Relaxed structures: AuLaO2

In AuLaO2, one La atom in 8 was replaced by Mg, Hg or Pb. All runs used one cell of 32 atoms, in which the atoms and the lattice relaxed.

Mg substituting for La in AuLaO2 (P63/mmc), 1 in 8, spin-polarized, relaxed in PBEsol (VASP):
{"group": "P-3m1", "cell": {"a": 7.568, "c": 11.775}, "sites": [["Au", "2d", "1/3", "2/3", 0.7482], ["Au", "6i", 0.1604, 0.3209, 0.2537], ["La", "1a", 0, 0, 0], ["La", "3e", 0, 0.5, 0], ["La", "3f", 0, 0.5, 0.5], ["Mg", "1b", 0, 0, 0.5], ["O", "2d", "1/3", "2/3", 0.5793], ["O", "2d", "1/3", "2/3", 0.9169], ["O", "6i", 0.1546, 0.3091, 0.4206], ["O", "6i", 0.1669, 0.3338, 0.0844]]}

Hg substituting for La in AuLaO2 (P63/mmc), 1 in 8, spin-polarized, relaxed in PBEsol (VASP):
{"group": "P-3m1", "cell": {"a": 7.657, "c": 11.811}, "sites": [["Au", "2d", "1/3", "2/3", 0.7495], ["Au", "6i", 0.1673, 0.3346, 0.2499], ["Hg", "1b", 0, 0, 0.5], ["La", "1a", 0, 0, 0], ["La", "3e", 0, 0.5, 0], ["La", "3f", 0, 0.5, 0.5], ["O", "2d", "1/3", "2/3", 0.5809], ["O", "2d", "1/3", "2/3", 0.9182], ["O", "6i", 0.1663, 0.3326, 0.4163], ["O", "6i", 0.1666, 0.3331, 0.0815]]}

Pb substituting for La in AuLaO2 (P63/mmc), 1 in 8, spin-polarized, relaxed in PBEsol (VASP):
{"group": "P-3m1", "cell": {"a": 7.675, "c": 11.845}, "sites": [["Au", "2d", "1/3", "2/3", 0.7492], ["Au", "6i", 0.17, 0.3399, 0.2487], ["La", "1a", 0, 0, 0], ["La", "3e", 0, 0.5, 0], ["La", "3f", 0, 0.5, 0.5], ["O", "2d", "1/3", "2/3", 0.5807], ["O", "2d", "1/3", "2/3", 0.9174], ["O", "6i", 0.1668, 0.3335, 0.0809], ["O", "6i", 0.1671, 0.3342, 0.4156], ["Pb", "1b", 0, 0, 0.5]]}
